Relaxed structures: Mg2Zn3S4Se

One point defect at a time was put into Mg2Zn3S4Se: Mg vacancy (next to 4 S); Mg vacancy (next to 3 S and 1 Se); Se-on-S antisite (site 2 of 4). The perfect cell has 30 atoms. Its lattice was held, and the atoms relaxed.

Mg2Zn3S4Se (Cm), relaxed in PBEsol (VASP):
{"group": "Cm", "cell": {"a": 6.774, "b": 3.911, "c": 16.142, "beta": 98.04}, "sites": [["Mg", "2a", 0.3659, 0.5, 0.598], ["Mg", "2a", 0.4981, 0.5, 0.9943], ["S", "2a", 0.0151, 0.5, 0.5456], ["S", "2a", 0.2849, 0.5, 0.3556], ["S", "2a", 0.314, 0, 0.9421], ["S", "2a", 0.4175, 0.5, 0.7515], ["Se", "2a", 0.0519, 0, 0.1556], ["Zn", "2a", 0.2369, 0.5, 0.2106], ["Zn", "2a", 0.266, 0, 0.7968], ["Zn", "2a", 0.4663, 0, 0.4001]]}

A neutral Mg vacancy (next to 4 S) in Mg2Zn3S4Se (Cm), 30-atom cell, spin-polarized, relaxed in PBEsol (VASP):
29
Lattice="0 6.7745 0 5.8669 -3.3872 0 -1.9556 -1.1291 -15.9832" pbc="T T T"
Se 1.944 -1.136 -13.505
Se 0.006 2.252 -13.507
Se 3.909 2.266 -13.507
Zn -0.003 -0.002 -12.561
Zn 3.908 -0.002 -12.607
Zn 1.952 3.385 -12.561
S 0 0 -10.258
S 3.912 0 -10.316
S 1.956 3.387 -10.258
Zn 3.912 -2.231 -9.486
Zn 1.98 1.116 -9.486
Zn -0.022 4.504 -9.488
S 3.912 -2.119 -7.217
S 2.077 1.06 -7.217
S -0.119 4.448 -7.217
Mg 0.001 0.001 -6.469
Mg 1.957 3.387 -6.469
S 0.001 0.001 -3.99
S 3.912 0 -3.986
S 1.957 3.387 -3.99
Zn 1.977 -1.117 -3.322
Zn 3.913 2.235 -3.32
Zn -0.02 2.271 -3.32
S 1.956 -1.129 -0.956
S -0.001 2.262 -0.955
S 3.914 2.256 -0.955
Mg 0.001 0.003 -0.145
Mg 3.909 -0.001 -0.144
Mg 1.959 3.386 -0.145

A neutral Mg vacancy (next to 3 S and 1 Se) in Mg2Zn3S4Se (Cm), 30-atom cell, spin-polarized, relaxed in PBEsol (VASP):
29
Lattice="0 6.7745 0 5.8669 -3.3872 0 -1.9556 -1.1291 -15.9832" pbc="T T T"
Se 3.915 2.26 -13.698
Se 1.955 -1.128 -13.53
Se 0.001 2.257 -13.53
Zn 3.912 0.076 -12.651
Zn 2.022 3.35 -12.651
Zn -0.065 -0.037 -12.641
S -0.002 -0.001 -10.314
S 3.913 0.005 -10.326
S 1.96 3.386 -10.326
Zn 3.908 -2.254 -9.589
Zn 1.962 1.133 -9.588
Zn 0.002 4.511 -9.589
S 3.899 -2.249 -7.264
S 1.966 1.135 -7.264
S 0.002 4.502 -7.264
Mg -0.001 -0.001 -6.439
Mg 3.911 0.001 -6.37
Mg 1.957 3.387 -6.37
S -0.001 -0.001 -3.997
S 3.91 0 -3.91
S 1.955 3.386 -3.91
Zn 1.925 -1.113 -3.144
Zn -0.002 2.224 -3.144
Zn 3.94 2.275 -3.143
S 1.8 -1.042 -0.87
S -0.002 2.08 -0.87
S 4.064 2.346 -0.87
Mg 3.909 -0.001 -0.215
Mg 1.954 3.386 -0.215

A neutral Se-on-S antisite (site 2 of 4) in Mg2Zn3S4Se (Cm), 30-atom cell, relaxed in PBEsol (VASP):
30
Lattice="0 6.7745 0 5.8669 -3.3872 0 -1.9556 -1.1291 -15.9832" pbc="T T T"
Se 1.959 -1.127 -13.514
Se -0.003 2.26 -13.477
Se 3.912 2.254 -13.477
Zn 0.008 -0.004 -12.627
Zn 3.903 -0.005 -12.607
Zn 1.956 3.396 -12.627
S 0.004 0 -10.315
S 3.91 0 -10.291
S 1.957 3.391 -10.315
Zn 3.914 -2.269 -9.606
Zn 1.948 1.137 -9.606
Zn 0.01 4.522 -9.607
S 3.913 -2.283 -7.286
S 1.935 1.143 -7.286
S 0.022 4.529 -7.286
Mg 3.912 0 -6.548
Mg 0.001 0 -6.42
Mg 1.956 3.388 -6.42
S -0.002 -0.001 -3.967
Se 3.91 -0.001 -3.993
S 1.954 3.386 -3.967
Zn 1.889 -1.167 -3.212
Zn 0.062 2.22 -3.211
Zn 3.909 2.331 -3.211
S 1.942 -1.137 -0.897
S 0.014 2.249 -0.896
S 3.91 2.275 -0.896
Mg 0 -0.002 -0.055
Mg 3.912 0 -0.111
Mg 1.954 3.388 -0.055
